Cubic Er2V2O7 from first principles

The starting structure is Materials Project mp-557684.

Method
VASP relaxed the atoms and the lattice in PBE+U, with PBE PAW potentials (O, V_pv, Er_3), a 520 eV cutoff, Gaussian smearing of 0.05 eV, U = 3.25 eV on V d and 4×4×4 k-points along the computed cell's own vectors. r2SCAN was run once at that geometry, with no U, from the same starting spins. The spins are collinear and spin–orbit coupling is left out, so no moment has an orbital part. An atom's moment is the part within a sphere round it, so the atoms' moments needn't add up to the cell's. In a test, such moments on V to Ni lay typically 0.2 to 0.4 μB from measured ordered moments. In a test, a search of spin orders like the one below ended with antiparallel spins for three in four known antiferromagnets, and with parallel ones for seven in eight ferromagnets.

Computing times, on virtual CPUs of a shared Intel Xeon server
Method | k-points | Work | Runs | Total CPU time
PBE+U (VASP) | 4×4×4 | 1 cell of 22 atoms, relaxed | 4 | 66 min
r2SCAN (VASP) | 4×4×4 | 1 cell of 22 atoms, fixed geometry | 1 | 19 min
A total includes any relaxation, mostly from another method's geometry, and further runs for band edges, spin states, other properties or references, whose cells and meshes can differ.

The 4f electrons of Er are frozen in the core, as in Er³⁺, so no computed moment includes theirs. By Hund's rules the free ion has 9 μB, from spin and orbit together, and a crystal's field can lower that. The PBE+U formation energy is against the pure elements, each relaxed by the same method but with no U on V. It includes the fitted corrections of Wang et al. (2021) that the Materials Project uses: −0.687 eV for each O and −1.700 eV for each V. In a test on known compounds, such values lay typically 0.05 eV per atom from measured enthalpies, and over 0.18 in one case of ten. It doesn't show whether the crystal is stable against other compounds.

Results
Property | Method and value
Net spin moment of the 22-atom cell, without the 4f electrons of Er | PBE+U gives 4.00 μB, r2SCAN gives 3.99 μB
Formation energy | PBE+U gives −3.256 eV/atom
Volume | PBE+U gives 11.56 Å³ per atom

In PBE+U the state given has parallel spins, and a gap at the computed k-points. Its spins started with sizes of 3 μB on V. The crystal was first relaxed from a start with parallel spins, and two other patterns of signs were then tried at that geometry. The first state is the one given. The nearest other had antiparallel spins that don't cancel, with a net moment of 2.00 μB for this cell, and lay 8 meV per atom of V above it. So small a difference leaves the true order open. The relaxation kept the symmetry of the atoms and their starting spins. Any distortions of under 0.02 Å were then averaged out.

Structure
The crystal is cubic, Fd-3m (No. 227, origin choice 1), with a = 10.058 Å. These and the sites are of the conventional cell, and the computed one has 22 atoms.

Element | Site | Position | Spin moment in PBE+U, without the 4f electrons of Er (μB) | Spin moment in r2SCAN, without the 4f electrons of Er (μB)
O | 8a | 0, 0, 0 | 0.00 | 0.00
O | 48f | 0, 0, 0.2923 | −0.03 | −0.03
V | 16d | 0.1250, 0.1250, 0.6250 | 1.04 | 1.02
Er | 16c | 0.1250, 0.1250, 0.1250 | 0.01 | 0.01

Experiment
The measured lattice constant a is 9.9924 Å (quoted by Mouta et al., 2013), while PBE+U gives 10.058 Å.